Monoclinic YRuH6 from first principles

YRuH6 was derived from LaIrH6 (R-3m) by replacing La by Y, then replacing Ir by Ru.

How was it computed?
We optimised the atoms and lattice with plane-wave r2SCAN in VASP, keeping the symmetry. For comparison we relaxed it with PBEsol (VASP).

Computing times, on virtual CPUs of a shared AMD EPYC server
Method | k-points | One run
r2SCAN (VASP) | 10×10×10 | not given
r2SCAN (GPAW) | 10×10×10 | 3.6 min on 8 CPUs
PBEsol (VASP) | 10×10×10 | not given
RPA@r2SCAN (VASP) | n/a | not given
One run is the wall time to compute the 8-atom cell from scratch, at fixed geometry with those k-points, plus any analysis of its bands, orbitals and charges, which differs between methods. The RPA's time for a cell covers about twenty starts of its program, on the primitive cell and several k-meshes, which count as one run.

The cell's proportions changed by 25% as it relaxed. A machine-learned potential finds that this structure, once disturbed, distorts and gains at least 128 meV per atom. The density of states is a broadened average over interpolated bands, and can be 20% or more from the value at the Fermi level itself.

What does the calculation predict?
Formation energy (eV/atom): r2SCAN gives −0.209, PBEsol gives −0.244
Volume per atom (Å³): r2SCAN gives 7.98, PBEsol gives 7.59
Density of states at E_F (states/eV per atom): r2SCAN gives 0.29, PBEsol gives 0.26

It has no band gap in r2SCAN, and the states at the Fermi level are mainly Ru d. The hybrid HSE06 in the program VASP has no result, as it failed a test of convergence. The machine-learned potential PET-OMat-S has no result, as it relaxes the crystal to another structure.

What is known of its stability?
The RPA's numerical error is about 5 meV per atom in a crystal with a clear gap and 15 in one without, or at times three times that, so it doesn't resolve smaller differences. In RPA@r2SCAN (VASP), at the r2SCAN geometry, this crystal's formation energy from the elements is −0.102 eV/atom.

Where are the atoms?
The crystal is monoclinic (C2/m). Its primitive cell in JSON:
{"lattice_angstrom": [[2.4365, 1.4067, 3.4708], [-2.2262, 1.4092, 3.3536], [0.1073, -2.6326, 3.3536]], "species": ["H", "H", "H", "H", "H", "H", "Y", "Ru"], "fractional": [[0.4114, 0.9459, 0.3828], [0.5886, 0.0541, 0.6172], [0.4114, 0.3828, 0.9459], [0.5886, 0.6172, 0.0541], [0.9364, 0.3686, 0.3686], [0.0636, 0.6314, 0.6314], [0.0, 0.0, 0.0], [0.5, 0.5, 0.5]]}